Relaxed structures: ScNi2B

In ScNi2B, one Ni atom in 18 was replaced by Fe, Cu or Pt. All runs used one cell of 36 atoms, in which the atoms and the lattice relaxed.

ScNi2B (P3212), relaxed in r2SCAN (our DFT code):
{"group": "P3_212", "cell": {"a": 4.848, "c": 7.096}, "sites": [["B", "3b", 0.0001, 0.5, 0.5], ["Ni", "3a", 0.1426, 0.2852, "1/3"], ["Ni", "3a", 0.2854, 0.1427, 0], ["Sc", "3a", 0.0001, 0.5, 0]]}

ScNi2B (P3212), relaxed in PBEsol (our DFT code):
{"group": "P3_212", "cell": {"a": 4.836, "c": 7.029}, "sites": [["B", "3a", 0.0001, 0.5, 0], ["Ni", "3b", 0.1417, 0.2834, "5/6"], ["Ni", "3b", 0.2836, 0.1418, 0.5], ["Sc", "3b", 0.0001, 0.5001, 0.5]]}

ScNi2B (P3212), relaxed in SG4 (VASP):
{"group": "P3_212", "cell": {"a": 4.844, "c": 7.035}, "sites": [["B", "3b", 0.3334, 0.1667, 0.5], ["Ni", "3a", 0.0502, 0.5251, 0], ["Ni", "3a", 0.1916, 0.3832, "1/3"], ["Sc", "3a", 0.3336, 0.1668, 0]]}

ScNi2B (P3212), relaxed in r2SCAN+rVV10 (our DFT code):
{"group": "P3_212", "cell": {"a": 4.839, "c": 7.065}, "sites": [["B", "3b", 0.3334, 0.1667, 0.5], ["Ni", "3a", 0.049, 0.5245, 0], ["Ni", "3a", 0.1911, 0.3821, "1/3"], ["Sc", "3a", 0.3336, 0.1668, 0]]}

Fe substituting for Ni in ScNi2B (P3212), 1 in 18, relaxed in r2SCAN (our DFT code):
36
Lattice="-7.3056 4.2039 0.0247 0 -8.4077 0 4.8463 0 7.0306" pbc="T T T"
Fe 0 -7.267 0
Ni -2.418 -5.414 0.009
Sc 0 -4.227 0
Ni -2.434 -3.024 0.011
Ni -4.888 -1.21 0.016
Ni 0 -1.188 0
Sc -2.446 0.011 0.011
B -1.134 -6.301 1.172
B -3.643 -2.097 1.177
B -6.087 2.097 1.186
Sc 1.199 -6.31 2.322
Ni -1.422 -4.792 2.344
Ni 1.04 -0.586 2.319
Ni -3.476 -3.588 2.377
Ni 1.411 -3.601 2.351
Sc -1.219 -2.091 2.35
Ni -3.832 -0.597 2.357
Ni -1.061 0.591 2.384
Sc -3.652 2.113 2.364
B 2.423 -8.405 3.515
B -0.006 -4.211 3.499
B -2.454 -0.007 3.556
Ni 1.373 -4.801 4.698
Ni -1.398 -3.613 4.672
Sc -3.658 -2.106 4.733
Sc 1.193 -2.091 4.691
Ni -1.037 -0.588 4.711
Ni -3.87 0.603 4.704
Ni 1.017 0.615 4.678
Sc -1.24 2.112 4.705
Ni -3.499 3.618 4.736
B 1.184 -6.301 5.879
B -1.325 -2.097 5.884
B 3.627 -2.107 5.87
Sc -0.014 -4.193 7.045
Ni -0.025 1.18 7.044

Fe substituting for Ni in ScNi2B (P3212), 1 in 18, relaxed in PBEsol (our DFT code):
36
Lattice="-7.2859 4.1943 0.0309 0 -8.3886 0 4.827 0 6.9599" pbc="T T T"
Fe 0 -7.266 0
Ni -2.416 -5.395 0.015
Sc -4.854 -4.182 0.02
Sc 0 -4.217 0
Ni -2.424 -3.027 0.01
Ni 0 -1.195 0
Sc -2.432 0.012 0.011
Ni -4.862 1.168 0.021
B -1.13 -6.284 1.159
B -3.628 -2.094 1.165
B -6.069 2.09 1.189
Sc 1.197 -6.291 2.299
Ni -1.426 -4.779 2.322
Ni 1.414 -3.6 2.334
Sc -1.217 -2.086 2.33
Ni -3.825 -0.592 2.331
Ni 1.026 -0.576 2.295
Sc -3.645 2.109 2.346
Ni -3.462 -3.582 2.361
Ni -1.053 0.592 2.363
B 2.414 -8.383 3.48
B -0.01 -4.201 3.467
B -2.449 -0.006 3.524
Ni -1.406 -3.603 4.628
Sc 1.186 -2.085 4.645
Ni 1.003 0.613 4.63
Ni 1.366 -4.786 4.66
Sc -3.655 -2.097 4.692
Ni -1.033 -0.585 4.669
Ni -3.873 0.594 4.656
Sc -1.242 2.108 4.661
Ni -3.485 3.618 4.696
B 1.169 -6.288 5.826
B -1.328 -2.09 5.832
B 3.61 -2.105 5.802
Ni -0.043 -1.201 6.976

Fe substituting for Ni in ScNi2B (P3212), 1 in 18, relaxed in SG4 (VASP):
36
Lattice="-7.2981 4.2005 0.0284 0 -8.401 0 4.8375 0 6.9678" pbc="T T T"
Fe 0 -7.275 0
Ni -2.42 -5.401 0.014
Sc -4.863 -4.188 0.019
Sc 0 -4.222 0
Ni 0 -1.194 0
Sc -2.435 0.012 0.01
Ni -4.869 1.169 0.02
B -1.134 -6.292 1.16
B -3.634 -2.096 1.164
B -6.08 2.094 1.187
Sc 1.199 -6.302 2.301
Ni -1.43 -4.786 2.325
Ni 1.417 -3.606 2.335
Sc -1.219 -2.09 2.331
Ni -3.833 -0.593 2.333
Ni 1.026 -0.578 2.3
Sc -3.651 2.111 2.346
Ni -3.468 -3.588 2.359
Ni -1.054 0.592 2.363
B 2.419 -8.396 3.484
B -0.009 -4.209 3.47
B -2.452 -0.008 3.526
Ni -1.406 -3.609 4.634
Sc 1.191 -2.089 4.65
Ni 1.007 0.612 4.637
Ni 1.373 -4.793 4.663
Sc -3.659 -2.102 4.695
Ni -1.03 -0.585 4.671
Ni -3.878 0.594 4.661
Sc -1.242 2.11 4.665
Ni -3.487 3.622 4.696
B 1.174 -6.296 5.832
B -1.327 -2.091 5.836
B 3.62 -2.107 5.809
Ni 2.408 -3.031 6.976
Ni -0.04 -1.2 6.982

Fe substituting for Ni in ScNi2B (P3212), 1 in 18, relaxed in r2SCAN+rVV10 (our DFT code):
36
Lattice="-7.2907 4.1957 0.0248 0 -8.3914 0 4.8362 0 7.0009" pbc="T T T"
Fe 0 -7.256 0
Ni -2.413 -5.401 0.01
Sc 0 -4.217 0
Ni -2.429 -3.022 0.01
Ni 0 -1.185 0
Sc -2.44 0.011 0.01
B -1.132 -6.288 1.168
B -3.635 -2.093 1.171
B -6.074 2.092 1.182
Sc 1.198 -6.297 2.314
Ni -1.423 -4.782 2.335
Ni 1.412 -3.596 2.343
Sc -1.216 -2.087 2.34
Ni -3.826 -0.594 2.345
Ni 1.035 -0.583 2.31
Ni -3.466 -3.582 2.368
Ni -1.056 0.588 2.374
Sc -3.644 2.109 2.354
B 2.418 -8.388 3.5
B -0.006 -4.203 3.484
B -2.449 -0.007 3.542
Ni 1.371 -4.789 4.68
Ni -1.398 -3.608 4.652
Sc -3.652 -2.101 4.712
Sc 1.19 -2.087 4.671
Ni -1.031 -0.586 4.691
Ni -3.867 0.6 4.683
Ni 1.012 0.613 4.658
Sc -1.238 2.108 4.685
Ni -3.489 3.613 4.716
B 3.62 -2.103 5.843
B 1.18 -6.289 5.855
B -1.322 -2.092 5.858
Sc -0.015 -4.185 7.016
Ni -0.042 -1.205 7.016
Ni -0.025 1.174 7.016

Cu substituting for Ni in ScNi2B (P3212), 1 in 18, relaxed in r2SCAN (our DFT code):
36
Lattice="-7.2764 4.1987 -0.0116 0 -8.3974 0 4.862 0 7.1315" pbc="T T T"
Cu 0 -7.21 0
Sc 0 -4.188 0
Ni -2.418 -2.995 0.003
Ni -4.856 -1.207 0.007
Ni 0 -1.22 0
Sc -2.454 -0.013 0
B -1.284 -6.296 1.211
B -3.639 -2.104 1.188
B -6.055 2.103 1.183
Sc 1.226 -6.291 2.403
Ni -1.374 -4.783 2.374
Ni -3.463 -3.601 2.371
Ni 1.38 -3.6 2.375
Sc -1.205 -2.096 2.375
Ni -3.811 -0.606 2.377
Ni 1.052 -0.596 2.373
Ni -1.034 0.604 2.359
Sc -3.646 2.097 2.374
B -2.419 0.005 3.548
B 0.004 -4.193 3.572
B 2.431 -0.002 3.566
Ni 1.396 -4.805 4.743
Sc -3.64 -2.092 4.717
Sc 1.232 -2.102 4.746
Ni -1.041 -0.584 4.746
Ni -3.795 0.599 4.745
Ni 1.049 0.598 4.749
Sc -1.21 2.103 4.745
Ni -3.466 3.603 4.747
Ni -1.38 -3.595 4.761
B 1.225 -6.303 5.931
B -1.131 -2.097 5.909
B 3.641 -2.096 5.937
Ni 2.442 -5.406 7.113
Sc 0.039 -4.212 7.12
Ni 0.004 1.204 7.117

Cu substituting for Ni in ScNi2B (P3212), 1 in 18, relaxed in PBEsol (our DFT code):
36
Lattice="-7.262 4.1945 -0.0153 0 -8.3889 0 4.8561 0 7.0502" pbc="T T T"
Cu 0 -7.205 0
Sc 0 -4.186 0
Ni -2.414 -3.002 0.003
Ni -4.846 -1.194 0.004
Ni 0 -1.205 0
Sc -2.447 -0.012 0
B -1.278 -6.29 1.198
B -3.632 -2.1 1.174
B -6.042 2.103 1.165
Ni -1.378 -4.771 2.345
Ni -3.446 -3.605 2.339
Ni 1.386 -3.602 2.343
Sc -1.202 -2.094 2.348
Ni -3.814 -0.599 2.349
Ni 1.042 -0.59 2.347
Ni -1.021 0.594 2.329
Sc -3.637 2.093 2.344
Sc 1.223 -6.286 2.376
B 0.007 -4.19 3.531
B -2.413 0.004 3.504
B 2.428 -0.005 3.525
Ni 1.408 -4.793 4.686
Ni -1.385 -3.6 4.705
Sc -3.629 -2.092 4.659
Sc 1.231 -2.101 4.691
Ni -1.028 -0.577 4.69
Ni -3.792 0.592 4.691
Ni 1.04 0.589 4.696
Sc -1.204 2.1 4.687
Ni -3.448 3.604 4.688
B -1.128 -2.096 5.837
B 1.226 -6.294 5.861
B 3.636 -2.092 5.87
Ni 2.44 -5.388 7.031
Sc 0.041 -4.207 7.035
Ni 0.008 1.192 7.032

Cu substituting for Ni in ScNi2B (P3212), 1 in 18, relaxed in SG4 (VASP):
36
Lattice="-7.2752 4.2018 -0.0131 0 -8.4036 0 4.8628 0 7.0528" pbc="T T T"
Cu 0 -7.22 0
Sc 0 -4.193 0
Ni -2.418 -3.01 0.004
Ni -4.856 -1.196 0.006
Ni 0 -1.208 0
Sc -2.452 -0.013 0
B -1.28 -6.302 1.2
B -3.638 -2.104 1.176
B -6.052 2.106 1.168
Ni -1.382 -4.778 2.346
Ni -3.451 -3.611 2.342
Ni 1.39 -3.609 2.346
Ni -3.821 -0.598 2.35
Ni 1.042 -0.59 2.347
Ni -1.021 0.595 2.333
Sc -3.644 2.098 2.345
Sc 1.226 -6.297 2.377
Sc -1.204 -2.097 2.35
B 0.006 -4.197 3.533
B -2.418 0.005 3.507
B 2.431 -0.004 3.526
Ni 1.409 -4.8 4.69
Ni -1.391 -3.607 4.706
Sc -3.639 -2.095 4.662
Sc 1.231 -2.103 4.694
Ni -1.031 -0.577 4.694
Ni -3.803 0.593 4.694
Ni 1.039 0.59 4.697
Sc -1.209 2.104 4.69
Ni -3.455 3.612 4.693
B -1.132 -2.1 5.84
B 1.226 -6.306 5.864
B 3.64 -2.096 5.872
Ni 2.443 -5.398 7.034
Sc 0.039 -4.215 7.039
Ni 0.005 1.192 7.036

Cu substituting for Ni in ScNi2B (P3212), 1 in 18, relaxed in r2SCAN+rVV10 (our DFT code):
36
Lattice="-7.2614 4.1923 -0.015 0 -8.3845 0 4.8554 0 7.103" pbc="T T T"
Cu 0 -7.2 0
Sc 0 -4.183 0
Ni -2.413 -2.992 0.002
Ni -4.845 -1.201 0.005
Ni 0 -1.214 0
Sc -2.448 -0.012 0.001
B -1.281 -6.285 1.206
B -3.632 -2.1 1.183
B -6.043 2.101 1.175
Ni -1.028 0.601 2.346
Sc 1.223 -6.283 2.392
Ni -1.373 -4.773 2.364
Ni -3.453 -3.599 2.357
Ni 1.379 -3.597 2.362
Sc -1.203 -2.093 2.366
Ni -3.807 -0.604 2.368
Ni 1.047 -0.593 2.365
Sc -3.638 2.092 2.363
B -2.412 0.005 3.53
B 0.006 -4.188 3.558
B 2.428 -0.004 3.552
Ni 1.401 -4.796 4.72
Ni -1.378 -3.592 4.742
Sc -3.629 -2.091 4.696
Sc 1.232 -2.101 4.725
Ni -1.033 -0.58 4.724
Ni -3.785 0.595 4.726
Ni 1.047 0.593 4.731
Sc -1.204 2.1 4.722
Ni -3.453 3.599 4.723
B 1.226 -6.292 5.905
B -1.125 -2.093 5.882
B 3.637 -2.091 5.913
Ni 2.439 -5.393 7.084
Sc 0.042 -4.204 7.087
Ni 0.007 1.2 7.086

Pt substituting for Ni in ScNi2B (P3212), 1 in 18, relaxed in r2SCAN (our DFT code):
36
Lattice="-7.2868 4.2233 0.0387 0 -8.4466 0 4.8204 0 7.1143" pbc="T T T"
Pt 0 -7.24 0
Ni -2.428 -5.425 0.027
Sc -4.817 -4.253 0.033
Sc 0 -4.21 0
Ni -2.413 -3.01 0.016
Ni 0 -1.297 0
B -3.648 -2.115 1.195
B -1.293 -6.322 1.302
B -6.064 2.097 1.252
Sc 1.207 -6.328 2.4
Ni -1.433 -4.782 2.397
Ni -3.497 -3.597 2.405
Ni 1.403 -3.638 2.381
Sc -1.227 -2.1 2.387
Ni -3.813 -0.609 2.383
Ni 1.025 -0.598 2.372
Ni -1.086 0.593 2.439
Sc -3.663 2.118 2.42
B -0.001 -4.232 3.542
B 2.41 -8.433 3.557
B -2.466 -0.009 3.611
Ni -1.38 -3.63 4.714
Sc 1.197 -2.105 4.733
Ni 1.031 0.626 4.748
Ni 1.347 -4.833 4.77
Sc -3.673 -2.105 4.753
Ni -1.034 -0.559 4.756
Ni -3.869 0.586 4.772
Sc -1.24 2.123 4.766
Ni -3.492 3.625 4.781
B -1.173 -2.099 5.851
B 3.598 -2.126 5.901
B 1.182 -6.338 5.958
Ni -0.039 -1.202 7.126
Sc 2.351 -0.029 7.12
Ni -0.054 1.213 7.137

Pt substituting for Ni in ScNi2B (P3212), 1 in 18, relaxed in PBEsol (our DFT code):
36
Lattice="-7.2658 4.2161 0.0384 0 -8.4321 0 4.8065 0 7.0437" pbc="T T T"
Pt 0 -7.235 0
Ni -2.413 -5.411 0.023
Sc -4.802 -4.247 0.033
Sc 0 -4.201 0
Ni -2.402 -3.015 0.017
Ni 0 -1.29 0
B -3.636 -2.112 1.181
B -6.044 2.095 1.245
B -1.289 -6.315 1.293
Ni 1.017 -0.586 2.342
Sc 1.206 -6.315 2.377
Ni -1.435 -4.765 2.366
Ni -3.481 -3.593 2.382
Ni 1.41 -3.638 2.357
Sc -1.221 -2.095 2.366
Ni -3.804 -0.605 2.358
Ni -1.077 0.584 2.415
Sc -3.651 2.116 2.398
B 2.403 -8.419 3.522
B -0.001 -4.225 3.502
B -2.458 -0.009 3.58
Ni 1.345 -4.821 4.724
Ni -1.383 -3.632 4.667
Sc -3.665 -2.099 4.705
Sc 1.192 -2.1 4.684
Ni -1.024 -0.549 4.716
Ni -3.869 0.578 4.725
Ni 1.021 0.623 4.7
Sc -1.239 2.121 4.716
Ni -3.477 3.63 4.74
B -1.171 -2.099 5.789
B 3.585 -2.122 5.837
B 1.177 -6.328 5.901
Sc 2.343 -0.03 7.049
Ni -0.046 -1.195 7.059
Ni -0.057 1.201 7.065

Pt substituting for Ni in ScNi2B (P3212), 1 in 18, relaxed in SG4 (VASP):
36
Lattice="-7.2763 4.2226 0.0379 0 -8.4452 0 4.814 0 7.0485" pbc="T T T"
Pt 0 -7.246 0
Ni -2.415 -5.421 0.021
Sc -4.81 -4.253 0.032
Sc 0 -4.209 0
Ni -2.407 -3.022 0.016
Ni 0 -1.288 0
B -3.642 -2.115 1.182
B -6.053 2.098 1.244
B -1.287 -6.324 1.294
Ni 1.02 -0.585 2.341
Sc 1.207 -6.325 2.379
Ni -1.437 -4.772 2.368
Ni -3.485 -3.6 2.383
Ni 1.412 -3.643 2.359
Sc -1.222 -2.099 2.368
Ni -3.81 -0.604 2.358
Ni -1.077 0.583 2.414
Sc -3.656 2.12 2.398
B 2.407 -8.433 3.524
B -0.001 -4.232 3.505
B -2.461 -0.009 3.581
Ni 1.348 -4.827 4.728
Ni -1.386 -3.64 4.672
Sc -3.669 -2.102 4.708
Sc 1.193 -2.103 4.688
Ni -1.025 -0.55 4.719
Ni -3.875 0.58 4.727
Ni 1.023 0.623 4.703
Sc -1.24 2.124 4.718
Ni -3.482 3.637 4.745
B -1.175 -2.101 5.792
B 3.591 -2.125 5.842
B 1.179 -6.338 5.904
Ni -0.048 -1.198 7.065
Sc 2.348 -0.031 7.054
Ni -0.055 1.201 7.07

Pt substituting for Ni in ScNi2B (P3212), 1 in 18, relaxed in r2SCAN+rVV10 (our DFT code):
36
Lattice="-7.2707 4.2168 0.0393 0 -8.4336 0 4.8091 0 7.0841" pbc="T T T"
Pt 0 -7.232 0
Ni -2.42 -5.415 0.025
Sc -4.805 -4.245 0.032
Sc 0 -4.203 0
Ni -2.405 -3.008 0.018
Ni 0 -1.294 0
B -3.64 -2.112 1.19
B -6.05 2.095 1.25
B -1.292 -6.314 1.3
Sc 1.203 -6.318 2.389
Ni -1.433 -4.771 2.384
Ni -3.487 -3.592 2.396
Ni 1.403 -3.636 2.369
Sc -1.222 -2.097 2.379
Ni -3.807 -0.608 2.375
Ni 1.02 -0.592 2.359
Ni -1.082 0.589 2.429
Sc -3.656 2.115 2.411
B 2.405 -8.421 3.542
B -0.001 -4.225 3.525
B -2.46 -0.008 3.599
Ni 1.345 -4.825 4.748
Ni -1.379 -3.628 4.694
Sc -3.665 -2.101 4.734
Sc 1.194 -2.102 4.712
Ni -1.029 -0.554 4.74
Ni 1.026 0.625 4.727
Sc -1.24 2.12 4.745
Ni -3.865 0.581 4.754
Ni -3.482 3.624 4.764
B -1.169 -2.097 5.824
B 1.178 -6.328 5.933
B 3.588 -2.122 5.874
Ni -0.042 -1.198 7.098
Sc 2.344 -0.029 7.091
Ni -0.057 1.208 7.106
